Relaxed structures: YIr2

In YIr2, every Y atom was replaced by Ca, Sr or La. Each began in the structure of YIr2, and the atoms and the lattice relaxed within its symmetry.

CaIr2 (Fd-3m), relaxed in optB86b-vdW (VASP):
{"group": "Fd-3m", "origin": 2, "cell": {"a": 7.538}, "sites": [["Ca", "8b", 0.125, 0.125, 0.625], ["Ir", "16c", 0, 0, 0]]}

SrIr2 (Fd-3m), relaxed in optB86b-vdW (VASP):
{"group": "Fd-3m", "origin": 2, "cell": {"a": 7.703}, "sites": [["Ir", "16c", 0, 0, 0], ["Sr", "8b", 0.125, 0.125, 0.625]]}

LaIr2 (Fd-3m), relaxed in optB86b-vdW (VASP):
{"group": "Fd-3m", "origin": 2, "cell": {"a": 7.699}, "sites": [["Ir", "16c", 0, 0, 0], ["La", "8b", 0.125, 0.125, 0.625]]}

CaIr2 (Fd-3m), held on the lattice of YIr2, relaxed in PBEsol (our DFT code):
{"group": "Fd-3m", "origin": 2, "cell": {"a": 7.493}, "sites": [["Ca", "8b", 0.125, 0.125, 0.625], ["Ir", "16c", 0, 0, 0]]}

CaIr2 (Fd-3m), held on the lattice of YIr2, relaxed in optB86b-vdW (VASP):
{"group": "Fd-3m", "origin": 2, "cell": {"a": 7.542}, "sites": [["Ca", "8b", 0.125, 0.125, 0.625], ["Ir", "16c", 0, 0, 0]]}

CaIr2 (Fd-3m), held on the lattice of YIr2, relaxed in r2SCAN (our DFT code):
{"group": "Fd-3m", "origin": 2, "cell": {"a": 7.539}, "sites": [["Ca", "8b", 0.125, 0.125, 0.625], ["Ir", "16c", 0, 0, 0]]}

CaIr2 (Fd-3m), held on the lattice of YIr2, relaxed in PBE (SIESTA):
{"group": "Fd-3m", "origin": 2, "cell": {"a": 7.577}, "sites": [["Ca", "8b", 0.125, 0.125, 0.625], ["Ir", "16c", 0, 0, 0]]}
